Relaxed structures: Zr8Cu

Films of Zr8Cu with (001) faces were cut to different thicknesses. Each has the bulk's composition, and bare surfaces. The in-plane lattice was held at the bulk's, and all atoms relaxed.

Zr8Cu (I4/mmm), relaxed in PBEsol:
{"group": "I4/mmm", "cell": {"a": 9.464, "c": 4.21}, "sites": [["Cu", "2a", 0, 0, 0], ["Zr", "8h", 0.1633, 0.1633, 0.5], ["Zr", "8i", 0, 0.3304, 0]]}

Zr8Cu (I4/mmm), relaxed in r2SCAN+D3(BJ):
{"group": "I4/mmm", "cell": {"a": 9.483, "c": 4.293}, "sites": [["Cu", "2a", 0, 0, 0], ["Zr", "8h", 0.1634, 0.1634, 0.5], ["Zr", "8i", 0, 0.3306, 0]]}

The (001) surface of Zr8Cu (I4/mmm), 4.2 Å film, relaxed in r2SCAN:
18
Lattice="9.5339 0 0 0 9.5339 0 0 0 15.1049" pbc="T T F"
Zr 4.767 1.616 6.499
Zr 1.616 4.767 6.499
Zr 7.918 4.767 6.499
Zr 4.767 7.918 6.499
Zr 1.578 1.578 6.639
Zr 7.956 1.578 6.639
Zr 1.578 7.956 6.639
Zr 7.956 7.956 6.639
Cu 4.767 4.767 6.863
Cu 0 0 8.242
Zr 3.189 3.189 8.466
Zr 6.345 3.189 8.466
Zr 3.189 6.345 8.466
Zr 6.345 6.345 8.466
Zr 3.151 0 8.606
Zr 6.383 0 8.606
Zr 0 3.151 8.606
Zr 0 6.383 8.606

The (001) surface of Zr8Cu (I4/mmm), 4.2 Å film, relaxed in PBEsol:
18
Lattice="9.4641 0 0 0 9.4641 0 0 0 15.1049" pbc="T T F"
Zr 4.732 1.61 6.515
Zr 1.61 4.732 6.515
Zr 7.855 4.732 6.515
Zr 4.732 7.855 6.515
Zr 1.574 1.574 6.636
Zr 7.89 1.574 6.636
Zr 1.574 7.89 6.636
Zr 7.89 7.89 6.636
Cu 4.732 4.732 6.886
Cu 0 0 8.219
Zr 3.158 3.158 8.469
Zr 6.306 3.158 8.469
Zr 3.158 6.306 8.469
Zr 6.306 6.306 8.469
Zr 3.123 0 8.59
Zr 6.342 0 8.59
Zr 0 3.123 8.59
Zr 0 6.342 8.59

The (001) surface of Zr8Cu (I4/mmm), 4.2 Å film, relaxed in r2SCAN+D3(BJ):
18
Lattice="9.482 0 0 0 9.482 0 0 0 15.1049" pbc="T T F"
Zr 4.741 1.611 6.496
Zr 1.611 4.741 6.496
Zr 7.871 4.741 6.496
Zr 4.741 7.871 6.496
Zr 1.57 1.57 6.631
Zr 7.912 1.57 6.631
Zr 1.57 7.912 6.631
Zr 7.912 7.912 6.631
Cu 4.741 4.741 6.859
Cu 0 0 8.246
Zr 3.171 3.171 8.474
Zr 6.311 3.171 8.474
Zr 3.171 6.311 8.474
Zr 6.311 6.311 8.474
Zr 3.13 0 8.609
Zr 6.352 0 8.609
Zr 0 3.13 8.609
Zr 0 6.352 8.609

The (001) surface of Zr8Cu (I4/mmm), 6.3 Å film, relaxed in r2SCAN:
27
Lattice="9.5339 0 0 0 9.5339 0 0 0 17.2098" pbc="T T F"
Zr 4.767 1.686 6.459
Zr 1.686 4.767 6.459
Zr 7.848 4.767 6.459
Zr 4.767 7.848 6.459
Zr 1.526 1.526 6.68
Zr 8.008 1.526 6.68
Zr 1.526 8.008 6.68
Zr 8.008 8.008 6.68
Cu 4.767 4.767 6.937
Cu 0 0 8.605
Zr 3.231 0 8.605
Zr 6.303 0 8.605
Zr 3.142 3.142 8.605
Zr 6.392 3.142 8.605
Zr 0 3.231 8.605
Zr 0 6.303 8.605
Zr 3.142 6.392 8.605
Zr 6.392 6.392 8.605
Cu 4.767 4.767 10.273
Zr 1.526 1.526 10.53
Zr 8.008 1.526 10.53
Zr 1.526 8.008 10.53
Zr 8.008 8.008 10.53
Zr 4.767 1.686 10.751
Zr 1.686 4.767 10.751
Zr 7.848 4.767 10.751
Zr 4.767 7.848 10.751

The (001) surface of Zr8Cu (I4/mmm), 6.3 Å film, relaxed in PBEsol:
27
Lattice="9.4641 0 0 0 9.4641 0 0 0 17.2098" pbc="T T F"
Zr 4.732 1.664 6.5
Zr 1.664 4.732 6.5
Zr 7.8 4.732 6.5
Zr 4.732 7.8 6.5
Zr 1.518 1.518 6.709
Zr 7.946 1.518 6.709
Zr 1.518 7.946 6.709
Zr 7.946 7.946 6.709
Cu 4.732 4.732 6.949
Cu 0 0 8.605
Zr 3.2 0 8.605
Zr 6.264 0 8.605
Zr 3.125 3.125 8.605
Zr 6.339 3.125 8.605
Zr 0 3.2 8.605
Zr 0 6.264 8.605
Zr 3.125 6.339 8.605
Zr 6.339 6.339 8.605
Cu 4.732 4.732 10.261
Zr 1.518 1.518 10.5
Zr 7.946 1.518 10.5
Zr 1.518 7.946 10.5
Zr 7.946 7.946 10.5
Zr 4.732 1.664 10.709
Zr 1.664 4.732 10.709
Zr 7.8 4.732 10.709
Zr 4.732 7.8 10.709

The (001) surface of Zr8Cu (I4/mmm), 6.3 Å film, relaxed in r2SCAN+D3(BJ):
27
Lattice="9.482 0 0 0 9.482 0 0 0 17.2098" pbc="T T F"
Zr 4.741 1.682 6.441
Zr 1.682 4.741 6.441
Zr 7.8 4.741 6.441
Zr 4.741 7.8 6.441
Zr 1.519 1.519 6.671
Zr 7.963 1.519 6.671
Zr 1.519 7.963 6.671
Zr 7.963 7.963 6.671
Cu 4.741 4.741 6.92
Cu 0 0 8.605
Zr 3.217 0 8.605
Zr 6.265 0 8.605
Zr 3.126 3.126 8.605
Zr 6.356 3.126 8.605
Zr 0 3.217 8.605
Zr 0 6.265 8.605
Zr 3.126 6.356 8.605
Zr 6.356 6.356 8.605
Cu 4.741 4.741 10.29
Zr 1.519 1.519 10.538
Zr 7.963 1.519 10.538
Zr 1.519 7.963 10.538
Zr 7.963 7.963 10.538
Zr 4.741 1.682 10.769
Zr 1.682 4.741 10.769
Zr 7.8 4.741 10.769
Zr 4.741 7.8 10.769

The (001) surface of Zr8Cu (I4/mmm), 8.4 Å film, relaxed in r2SCAN:
36
Lattice="9.5339 0 0 0 9.5339 0 0 0 19.3147" pbc="T T F"
Zr 4.767 1.688 6.409
Zr 1.688 4.767 6.409
Zr 7.846 4.767 6.409
Zr 4.767 7.846 6.409
Zr 1.516 1.516 6.605
Zr 8.018 1.516 6.605
Zr 1.516 8.018 6.605
Zr 8.018 8.018 6.605
Cu 4.767 4.767 6.852
Zr 3.205 0 8.524
Zr 6.329 0 8.524
Zr 0 3.205 8.524
Zr 3.155 3.155 8.515
Zr 6.379 3.155 8.515
Zr 0 6.329 8.524
Zr 3.155 6.379 8.515
Zr 6.379 6.379 8.515
Cu 0 0 8.645
Cu 4.767 4.767 10.67
Zr 1.612 1.612 10.8
Zr 4.767 1.562 10.791
Zr 7.922 1.612 10.8
Zr 1.562 4.767 10.791
Zr 7.972 4.767 10.791
Zr 1.612 7.922 10.8
Zr 7.922 7.922 10.8
Zr 4.767 7.972 10.791
Cu 0 0 12.462
Zr 3.251 3.251 12.71
Zr 6.283 3.251 12.71
Zr 3.251 6.283 12.71
Zr 6.283 6.283 12.71
Zr 3.079 0 12.906
Zr 6.455 0 12.906
Zr 0 3.079 12.906
Zr 0 6.455 12.906

The (001) surface of Zr8Cu (I4/mmm), 8.4 Å film, relaxed in PBEsol:
36
Lattice="9.4641 0 0 0 9.4641 0 0 0 19.3147" pbc="T T F"
Zr 4.732 1.657 6.487
Zr 1.657 4.732 6.487
Zr 7.807 4.732 6.487
Zr 4.732 7.807 6.487
Zr 1.511 1.511 6.668
Zr 7.953 1.511 6.668
Zr 1.511 7.953 6.668
Zr 7.953 7.953 6.668
Cu 4.732 4.732 6.901
Zr 3.133 3.133 8.543
Zr 6.332 3.133 8.543
Zr 3.133 6.332 8.543
Zr 6.332 6.332 8.543
Zr 3.155 0 8.575
Zr 6.309 0 8.575
Zr 0 3.155 8.575
Zr 0 6.309 8.575
Cu 0 0 8.685
Cu 4.732 4.732 10.629
Zr 4.732 1.577 10.74
Zr 1.577 4.732 10.74
Zr 7.887 4.732 10.74
Zr 4.732 7.887 10.74
Zr 1.6 1.6 10.772
Zr 7.865 1.6 10.772
Zr 1.6 7.865 10.772
Zr 7.865 7.865 10.772
Cu 0 0 12.413
Zr 3.221 3.221 12.647
Zr 6.243 3.221 12.647
Zr 3.221 6.243 12.647
Zr 6.243 6.243 12.647
Zr 3.075 0 12.828
Zr 6.389 0 12.828
Zr 0 3.075 12.828
Zr 0 6.389 12.828

The (001) surface of Zr8Cu (I4/mmm), 8.4 Å film, relaxed in r2SCAN+D3(BJ):
36
Lattice="9.482 0 0 0 9.482 0 0 0 19.3147" pbc="T T F"
Zr 4.741 1.681 6.402
Zr 1.681 4.741 6.402
Zr 7.801 4.741 6.402
Zr 4.741 7.801 6.402
Zr 1.508 1.508 6.599
Zr 7.974 1.508 6.599
Zr 1.508 7.974 6.599
Zr 7.974 7.974 6.599
Cu 4.741 4.741 6.843
Zr 3.186 0 8.524
Zr 6.296 0 8.524
Zr 3.14 3.14 8.516
Zr 6.342 3.14 8.516
Zr 0 3.186 8.524
Zr 0 6.296 8.524
Zr 3.14 6.342 8.516
Zr 6.342 6.342 8.516
Cu 0 0 8.652
Cu 4.741 4.741 10.663
Zr 1.601 1.601 10.798
Zr 4.741 1.555 10.791
Zr 7.881 1.601 10.798
Zr 1.555 4.741 10.791
Zr 7.927 4.741 10.791
Zr 1.601 7.881 10.798
Zr 4.741 7.927 10.791
Zr 7.881 7.881 10.798
Cu 0 0 12.472
Zr 3.233 3.233 12.716
Zr 6.249 3.233 12.716
Zr 3.233 6.249 12.716
Zr 6.249 6.249 12.716
Zr 3.06 0 12.912
Zr 6.422 0 12.912
Zr 0 3.06 12.912
Zr 0 6.422 12.912
